Relaxed structures: MgSiO3

In MgSiO3, a fraction x of the Mg atoms was replaced by Zn. Every composition used one cell of 10 atoms with 2 of these sites, and the atoms and the lattice relaxed.

ZnSiO3 (C2/m), relaxed in PBEsol (VASP):
{"group": "C2/m", "cell": {"a": 15.451, "b": 2.877, "c": 5.426, "beta": 94.8}, "sites": [["O", "4i", 0.0549, 0.5, 0.7588], ["O", "4i", 0.1545, 0, 0.081], ["O", "4i", 0.1814, 0, 0.5927], ["Si", "4i", 0.109, 0, 0.8007], ["Zn", "4i", 0.1861, 0.5, 0.3148]]}
